Relaxed structures: Hf3S4Se2

A uniaxial stress strained a sheet of Hf3S4Se2 in its plane, at right angles to a shortest lattice vector. Positive strain is tensile. The atoms and the rest of the lattice relaxed, so that the only stress is the imposed one.

A sheet of Hf3S4Se2, relaxed in PBE (VASP):
9
Lattice="0 3.6866 0 -9.5582 -1.8433 0 0 0 16.2473" pbc="T T F"
Se -2.117 1.843 6.475
S -5.347 0 6.713
S -8.471 1.843 6.722
Hf -3.2 0 8.114
Hf -6.358 1.843 8.134
Hf 0 1.843 8.124
S -1.087 0 9.526
S -4.211 1.843 9.534
Se -7.441 0 9.772

A sheet of Hf3S4Se2, -1% uniaxial strain in its plane, at right angles to a shortest lattice vector, relaxed in PBE (VASP):
9
Lattice="0 3.6937 0 -9.4626 -1.8469 0 0 0 16.2473" pbc="T T F"
Se -2.1 1.847 6.467
S -5.302 0 6.708
S -8.391 1.847 6.715
Hf -3.168 0 8.111
Hf -6.295 1.847 8.136
Hf 0 1.847 8.124
S -1.071 0 9.532
S -4.161 1.847 9.539
Se -7.363 0 9.78

A sheet of Hf3S4Se2, -0.5% uniaxial strain in its plane, at right angles to a shortest lattice vector, relaxed in PBE (VASP):
9
Lattice="0 3.6901 0 -9.5104 -1.8451 0 0 0 16.2473" pbc="T T F"
Se -2.108 1.845 6.471
S -5.324 0 6.711
S -8.431 1.845 6.718
Hf -3.184 0 8.112
Hf -6.327 1.845 8.135
Hf 0 1.845 8.124
S -1.079 0 9.529
S -4.186 1.845 9.537
Se -7.402 0 9.776

A sheet of Hf3S4Se2, +0.5% uniaxial strain in its plane, at right angles to a shortest lattice vector, relaxed in PBE (VASP):
9
Lattice="0 3.6832 0 -9.606 -1.8416 0 0 0 16.2473" pbc="T T F"
Se -2.125 1.842 6.479
S -5.37 0 6.716
S -8.511 1.842 6.725
Hf -3.216 0 8.115
Hf -6.39 1.842 8.132
Hf 0 1.842 8.124
S -1.095 0 9.522
S -4.236 1.842 9.531
Se -7.481 0 9.768

A sheet of Hf3S4Se2, +1% uniaxial strain in its plane, at right angles to a shortest lattice vector, relaxed in PBE (VASP):
9
Lattice="0 3.68 0 -9.6538 -1.84 0 0 0 16.2473" pbc="T T F"
Se -2.134 1.84 6.484
S -5.393 0 6.719
S -8.551 1.84 6.728
Hf -3.232 0 8.116
Hf -6.422 1.84 8.131
Hf 0 1.84 8.124
S -1.103 0 9.519
S -4.261 1.84 9.529
Se -7.52 0 9.764

A sheet of Hf3S4Se2, +1% uniaxial strain in its plane, at right angles to a shortest lattice vector, other dimensions held, relaxed in PBE (VASP):
9
Lattice="0 3.6866 0 -9.6538 -1.8433 0 0 0 16.2473" pbc="T T F"
Se -2.135 1.843 6.485
S -5.394 0 6.72
S -8.552 1.843 6.73
Hf -3.232 0 8.116
Hf -6.422 1.843 8.131
Hf 0 1.843 8.124
S -1.102 0 9.517
S -4.26 1.843 9.527
Se -7.519 0 9.762
